Relaxed structures: CdS

One point defect at a time was put into CdS: S vacancy; S interstitial; H interstitial. The perfect cell has 32 atoms. Its lattice was held, and the atoms relaxed.

A neutral S interstitial in CdS (F-43m), 32-atom cell, relaxed in PBEsol:
33
Lattice="5.8243 -5.8243 5.8243 5.8243 5.8243 -5.8243 5.8243 5.8243 5.8243" pbc="T T T"
S 4.367 4.362 -1.471
S 7.27 1.616 -1.276
S 7.36 7.03 -1.276
Cd 3.059 2.678 -0.216
Cd 8.824 2.979 0.124
Cd 5.807 5.666 0.124
S 4.439 1.289 1.431
S 10.214 1.349 1.426
S 10.191 7.357 1.431
S 7.315 4.323 1.563
S 12.613 5.229 1.905
Cd 2.953 -0.081 2.918
Cd 8.718 -0.034 2.884
Cd 5.725 2.889 2.862
Cd 8.904 5.757 2.862
Cd 11.677 8.727 2.918
Cd 11.618 2.514 3.099
Cd 14.661 6.132 3.099
S 7.309 1.51 4.268
S 10.27 4.244 4.343
S 7.32 7.136 4.268
S 4.438 -1.541 4.353
Cd 5.747 0.143 5.609
Cd 8.742 2.891 5.806
Cd 14.557 2.922 5.758
Cd 11.722 5.724 5.758
Cd 5.888 5.755 5.805
S 10.241 1.472 7.25
S 7.315 4.323 7.281
S 13.139 4.323 7.264
S 7.842 -2.407 7.729
Cd 11.736 2.855 8.708
S 10.184 -1.423 10.168
